Relaxed structures: Mg4I3Br5

The amount of S in a sheet of Mg4I3Br5 was varied, by putting it in place of one I atom (site 2 of 3) in cells of 36 and 24 atoms. In each cell the atoms and the in-plane lattice relaxed.

S substituting for I (site 2 of 3) in a sheet of Mg4I3Br5, 11.1% S, spin-polarized, relaxed in LDA (VASP):
36
Lattice="11.5122 6.6466 0 -11.6019 6.8018 0 0 0 16.1924" pbc="T T F"
I 5.765 7.843 6.333
I -1.927 7.873 6.333
I 2.001 1.155 6.382
Br 3.74 4.602 6.517
Br -5.746 7.739 6.517
Br 7.666 4.426 6.585
Br -0.035 4.509 6.649
Br 3.798 11.164 6.649
Br -1.9 1.114 6.698
Br -3.863 4.483 6.692
Br 1.862 7.862 6.692
Br -0.075 11.245 6.698
Mg 5.648 3.261 7.924
Mg -5.807 3.414 8.127
Mg -1.92 3.373 8.139
Mg 1.878 3.49 8.114
Mg 7.643 6.607 8.084
Mg -7.64 6.684 8.114
Mg -0.037 6.713 8.127
Mg 3.818 6.717 8.076
Mg -3.876 6.75 8.076
Mg -2.058 10.117 8.084
Mg 1.872 10.099 8.139
Mg 0.018 0.01 8.174
S 3.712 2.143 8.984
Br 5.697 5.483 9.464
Br -4.005 8.994 9.464
Br 0.018 2.259 9.557
Br -1.96 5.63 9.554
Br -9.637 5.688 9.557
Br 3.807 8.936 9.554
I 9.563 5.521 9.881
I 1.922 5.612 9.912
I -5.781 5.66 9.912
I 7.626 8.871 9.852
I -0.106 8.97 9.852

S substituting for I (site 2 of 3) in a sheet of Mg4I3Br5, 16.7% S, spin-polarized, relaxed in LDA (VASP):
24
Lattice="11.4635 6.6185 0 -3.9064 6.7661 0 0 0 16.1924" pbc="T T F"
I 5.77 7.842 6.303
I 1.996 1.152 6.442
Br 3.729 4.552 6.529
Br 1.901 7.72 6.529
Br 7.644 4.413 6.591
Br -0.044 4.485 6.686
Br 9.587 7.754 6.73
Br 7.602 11.192 6.73
Mg 5.627 3.249 7.942
Mg 3.808 6.709 8.021
Mg 7.614 6.595 8.085
Mg 5.612 10.063 8.085
Mg 0.024 0.014 8.227
Mg -1.942 3.39 8.185
Mg 1.872 3.482 8.172
Mg 0.045 6.647 8.172
S 3.705 2.139 9.046
Br 5.666 5.482 9.457
Br 3.674 8.931 9.457
Br 0.003 2.268 9.61
Br -1.941 5.634 9.61
I 7.529 8.857 9.843
I 9.515 5.493 9.904
I 1.943 5.633 9.955
